Computed properties of Hf2P2TeSe (Imm2)

This crystal was modelled from Zr2As2TeSe (Imm2) by replacing As by P, then replacing Zr by Hf.

Our DFT code relaxed the cell in r2SCAN, with our DFT code's soft PAW datasets, plane waves to 500 eV, Gaussian smearing of 0.1 eV. A copy was also relaxed with PBEsol (our DFT code), the machine-learned potential PET-OMat-S and BEEF-vdW (VASP).

Computing times, on virtual CPUs of a shared AMD EPYC server
Method | k-points | One run
r2SCAN (our DFT code) | 10×10×10 | 3.3 min on 1 CPU
r2SCAN (VASP) | 10×10×10 | not given
PBEsol (our DFT code) | 10×10×10 | 1.8 min on 1 CPU
BEEF-vdW (VASP) | 10×10×10 | not given
MS2 (VASP) | 10×10×10 | not given
HISS+SOC (our DFT code) | 6×6×6 | 3.9 min on 12 CPUs
HSE06 (our DFT code) | 10×10×10 | 67 s on 16 CPUs
PET-OMat-S | n/a | under 1 s on 1 CPU
One run is the wall time to compute the 6-atom cell from scratch, at fixed geometry with those k-points, plus any analysis of its bands, orbitals and charges, which differs between methods.

The formation energy's elemental references include orthorhombic P. BEEF-vdW is a GGA with nonlocal correlation for dispersion forces, fitted with surface chemistry in mind.

The crystal is orthorhombic (Imm2). Its primitive cell in POSCAR format:
Hf2P2TeSe
1.0
-3.5863 0 0
0 5.1255 0
1.7932 -2.5627 -6.54
P Se Hf Te
2 1 2 1
Direct
0.3765 0.6081 0.753
0.3765 0.1449 0.753
0.0901 0.5901 0.1802
0.9946 0.9946 0.9892
0.7566 0.7566 0.5132
0.6669 0.1669 0.3337

Property | Method and value
Formation energy (eV/atom) | r2SCAN gives −1.038, PBEsol gives −1.007, PET-OMat-S gives −0.897, BEEF-vdW gives −0.887
Volume per atom (Å³) | r2SCAN gives 20.04, PBEsol gives 19.37, PET-OMat-S gives 20.25, BEEF-vdW gives 20.21
Bulk modulus (GPa) | PBEsol gives 114, PET-OMat-S gives 89, BEEF-vdW gives 102
Shear modulus (GPa) | PBEsol gives 80, PET-OMat-S gives 54, BEEF-vdW gives 74
Debye temperature from elasticity (K) | PBEsol gives 368, PET-OMat-S gives 304, BEEF-vdW gives 354
Highest TO phonon at Γ (cm⁻¹) | r2SCAN gives 319, PBEsol gives 335, PET-OMat-S gives 303, BEEF-vdW gives 298

It has no band gap in r2SCAN. It has none in HSE06 either.

At 0 K, r2SCAN finds no imaginary vibration at the zone centre.